NaAu3 (Fm-3m)

This crystal was built from Li (Im-3m) by replacing Li by Au, then replacing 25% of the Au by Na in an ordered pattern.

The geometry is from r2SCAN (VASP, 450 eV cutoff) under symmetry constraints. Values from PBEsol (GPAW), the machine-learned potential PET-OMat-S and PBE (VASP) follow a separate relaxation.

Computing times, on virtual CPUs of a shared server
Method | k-points | One run
r2SCAN (VASP) | 10×10×10 | not given
r2SCAN (GPAW) | 10×10×10 | 2.1 min on 2 CPUs
PBEsol (GPAW) | 10×10×10 | 54 s on 2 CPUs
PBE (VASP) | 10×10×10 | not given
PET-OMat-S | n/a | under 1 s on 1 CPU
One run is the wall time to compute the 4-atom cell from scratch, at fixed geometry with those k-points, plus any analysis of its bands, orbitals and charges, which differs between methods.

A machine-learned potential finds that this structure, once disturbed, distorts and gains at least 46 meV per atom. The density of states is a broadened average over interpolated bands, and can be 20% or more from the value at the Fermi level itself. The orbitals' densities at the program's own Fermi level add up to more than the r2SCAN density of states. Two such values in three are over 10% too low, and some by half.

Property | Method and value
Formation energy (eV/atom) | r2SCAN gives −0.166, PBEsol gives −0.095, PET-OMat-S gives −0.158, PBE gives −0.141
Volume per atom (Å³) | r2SCAN gives 18.22, PBEsol gives 17.91, PET-OMat-S gives 18.84, PBE gives 18.84
Density of states within 0.4 eV of E_F (states/eV per atom) | r2SCAN gives 0.24, PBEsol gives 0.26, PBE gives 0.26

It has no band gap in r2SCAN, and the states at the Fermi level are mainly Au d, Au s and Au p.

At 0 K, PBEsol finds no imaginary vibration at the zone centre, though PET-OMat-S finds almost no stiffness against one strain.

Cubic, Fm-3m (No. 225), with a = 6.631 Å
Na 4a (0, 0, 0)
Au 4b (0, 0, 1/2), 8c (1/4, 1/4, 1/4)